AlWN3 (Ama2)

This crystal was derived from YWN3 (Ama2) by replacing Y by Al.

We optimised the atoms and lattice with plane-wave r2SCAN in our DFT code, keeping the symmetry. We then ran G0W0@HSE06 (VASP) on the result. For comparison we relaxed it with PBEsol (our DFT code).

Computing times, on virtual CPUs of a shared AMD EPYC server
Method | k-points | One run
r2SCAN (our DFT code) | 6×5×5 | 46 s on 1 CPU
PBEsol (our DFT code) | 6×5×5 | 31 s on 1 CPU
r2SCAN+rVV10 (VASP) | 6×5×5 | not given
TASK (GPAW) | 6×5×5 | not given
HSE06 (our DFT code) | 4×3×3 | 55 s on 1 CPU
DD-RSH-CAM (our DFT code) | 4×3×3 | 67 s on 1 CPU
G0W0@HSE06 (VASP) | 4×3×3 | not given
evGW0@PBEsol (VASP) | 4×3×3 | not given
One run is the wall time to compute the 10-atom cell from scratch, at fixed geometry with those k-points, plus any analysis of its bands, orbitals and charges, which differs between methods. One run of DD-RSH-CAM (our DFT code) leaves out the run for its permittivity.

An atom moved by 1.1 Å as the cell relaxed, so its bonds may not be those that it was built with. A machine-learned potential finds that this structure, once disturbed, distorts and gains at least 7 meV per atom. The G0W0@HSE06 k-mesh misses a band edge, which was reached by a step of 0.42 eV along the r2SCAN bands. Spin-orbit coupling is left out of the properties listed below, though the crystal holds W.

Property | Method and value
Band gap (eV) | r2SCAN gives 1.86, G0W0@HSE06 gives 2.99, PBEsol gives 1.48
Formation energy (eV/atom) | r2SCAN gives −0.650, PBEsol gives −0.532
Volume per atom (Å³) | r2SCAN gives 13.42, PBEsol gives 13.17
Mean static permittivity | r2SCAN gives 9.5, PBEsol gives 10.9
Harmonic-mean electron mass (m_e) | r2SCAN gives 0.924, PBEsol gives 0.890
Harmonic-mean hole mass (m_e) | r2SCAN gives 1.66

In r2SCAN the gap is indirect; the valence edge is mainly N p; the conduction edge is mainly W d. The self-consistent evGW0@PBEsol in the program VASP gives a band gap of 2.80 eV.

At 0 K, r2SCAN finds no imaginary vibration at the zone centre, though PBEsol finds it unstable against strain.

Orthorhombic, Ama2 (No. 40), with a = 3.258 Å, b = 15.189 Å, c = 5.423 Å
N 4b (1/4, 0.0958, 0.728), 4b (1/4, 0.2564, 0.068), 4b (3/4, 0.1018, 0.220)
Al 4b (1/4, 0.1345, 0.065)
W 4b (1/4, 0.3699, 0.059)

Al has 4 N at 1.85 to 1.92 Å; W has 4 N at 1.73 to 1.94 Å.